Crystal record: InB4N2As3 (R3m)

InB4N2As3 was derived from InGa4N2As3 (R3m; itself made from GaAs by substitution) by replacing Ga by B.

We optimised the atoms and lattice with plane-wave r2SCAN in VASP, keeping the symmetry. For comparison we relaxed it with PBEsol (VASP) and the machine-learned potential PET-OMat-S.

Computing times, on virtual CPUs of a shared Intel Xeon server
Method | k-points | One run
r2SCAN (VASP) | 10×10×10 | 5.2 min on 2 CPUs
PBEsol (VASP) | 10×10×10 | 4.7 min on 1 CPU
revTPSS (VASP) | 10×10×10 | 16 min on 1 CPU
PET-OMat-S | n/a | under 1 s on 1 CPU
One run is the wall time to compute the 10-atom cell from scratch, at fixed geometry with those k-points, plus any analysis of its bands, orbitals and charges, which differs between methods.

An atom moved by 1.2 Å as the cell relaxed, so its bonds may not be those that it was built with. The cell's proportions changed by 27% as it relaxed. A machine-learned potential finds that this structure, once disturbed, distorts and gains at least 312 meV per atom. The density of states is a broadened average over interpolated bands, and can be 20% or more from the value at the Fermi level itself.

Method | Formation energy (eV/atom) | Volume per atom (Å³) | Density of states at E_F (states/eV per atom)
r2SCAN | 0.086 | 12.57 | 0.11
PBEsol | 0.087 | 12.26 | 0.11
PET-OMat-S | 0.152 | 13.11 | n/a

It has no band gap in r2SCAN.

At 0 K, PET-OMat-S finds almost no stiffness against one strain. In r2SCAN it is unstable against its elements.

The crystal is trigonal (R3m). Its primitive cell in POSCAR format:
InB4N2As3
1.0
1.501 2.5998 0
-1.501 2.5998 0
0 -1.7332 16.1118
N B As In
2 4 3 1
Direct
0.5217 0.5217 0.5652
0.1468 0.1468 0.4404
0.0167 0.0167 0.05
0.1791 0.1791 0.5372
0.8037 0.8037 0.4111
0.41 0.41 0.23
0.9748 0.9748 0.9244
0.7608 0.7608 0.2823
0.368 0.368 0.1039
0.5685 0.5685 0.7056